Relaxed structures: InN

In InN, every In atom was replaced by Al, Sc or Ga. Each began in the structure of InN, and the atoms and the lattice relaxed within its symmetry.

ScN (P63mc), held on the lattice of InN, relaxed in LDA (VASP):
{"group": "P6_3mc", "cell": {"a": 3.508, "c": 5.67}, "sites": [["N", "2b", "1/3", "2/3", 0.618], ["Sc", "2b", "1/3", "2/3", 0.002]]}
